Crystal record: W2Ta2SeTe7 (Pm)

This crystal was built from W2Mo2SeTe7 (Pm; itself made from MoTe2 by substitution) by replacing Mo by Ta.

VASP relaxed the cell in rev-vdW-DF2, with PBE PAW potentials (Se, Te, Ta_pv, W_sv), a 450 eV cutoff, Gaussian smearing of 0.1 eV. That geometry also served for r2SCAN (VASP).

Computing times, on virtual CPUs of a shared server
Method | k-points | One run
rev-vdW-DF2 (VASP) | 6×10×3 | 3.3 min on 12 CPUs
r2SCAN (VASP) | 6×10×3 | 2.2 min on 16 CPUs
One run is the wall time to compute the 12-atom cell from scratch, at fixed geometry with those k-points, plus any analysis of its bands, orbitals and charges, which differs between methods.

The density of states is a broadened average over interpolated bands, and can be 20% or more from the value at the Fermi level itself.

The crystal is monoclinic (Pm). Its primitive cell in POSCAR format:
W2Ta2SeTe7
1.0
0 6.1915 -0.0253
-3.5794 0 0
0 -0.0402 13.8166
Se Ta Te W
1 2 7 2
Direct
0.1637 0 0.6251
0.6846 0.5 0.2518
0.311 0.5 0.7447
0.8384 0 0.3898
0.669 0.5 0.8722
0.6664 0.5 0.6182
0.8322 0 0.1132
0.3331 0.5 0.3796
0.1673 0 0.8854
0.3305 0.5 0.1236
0.8531 0 0.7454
0.1506 0 0.2511

Property | Method and value
Formation energy (eV/atom) | rev-vdW-DF2 gives −0.236
Volume per atom (Å³) | rev-vdW-DF2 gives 25.52
Density of states within 0.4 eV of E_F (states/eV per atom) | rev-vdW-DF2 gives 0.48, r2SCAN gives 0.43

It has no band gap in rev-vdW-DF2, and the states at the Fermi level are mainly W d, Ta d and Te p.